Computed properties of AuAgCu2 (P4/mmm)

The starting structure is that of AuCu3 (Pm-3m), with 1/3 of the Cu replaced by Ag in one ordered arrangement.

We optimised the atoms and lattice with plane-wave PBEsol in VASP, keeping the symmetry. For comparison we relaxed it with the machine-learned potential PET-OMAD-S.

Computing times, on virtual CPUs of a shared server
Method | k-points | One run
PBEsol (VASP) | 10×10×11 | not given
MS2 (GPAW) | 10×10×11 | 2 min on 6 CPUs
PET-OMAD-S | n/a | under 1 s on 1 CPU
One run is the wall time to compute the 4-atom cell from scratch, at fixed geometry with those k-points, plus any analysis of its bands, orbitals and charges, which differs between methods.

The density of states is a broadened average over interpolated bands, and can be 20% or more from the value at the Fermi level itself. The Fermi velocity is from interpolated bands, which at times puts it 10 to 20% too low.

Tetragonal, P4/mmm (No. 123), with a = 3.974 Å, c = 3.575 Å
Cu 2e (0, 1/2, 1/2)
Ag 1c (1/2, 1/2, 0)
Au 1a (0, 0, 0)

Property | PBEsol | PET-OMAD-S
Formation energy (eV/atom) | −0.003 | 0.001
Volume per atom (Å³) | 14.11 | 14.08
Bulk modulus (GPa) | n/a | 143
Density of states at E_F (states/eV per atom) | 0.26 | n/a
Highest phonon at Γ (cm⁻¹) | n/a | 207
Mean Fermi velocity (10⁵ m/s) | 8.7 | n/a

It has no band gap in PBEsol. With 13×13×15 k-points in place of 10×10×11, PBEsol gives a mean Fermi velocity of 9.8 × 10⁵ m/s.

At 0 K, local-orbital PBE in the program SIESTA finds no imaginary vibration at the zone centre.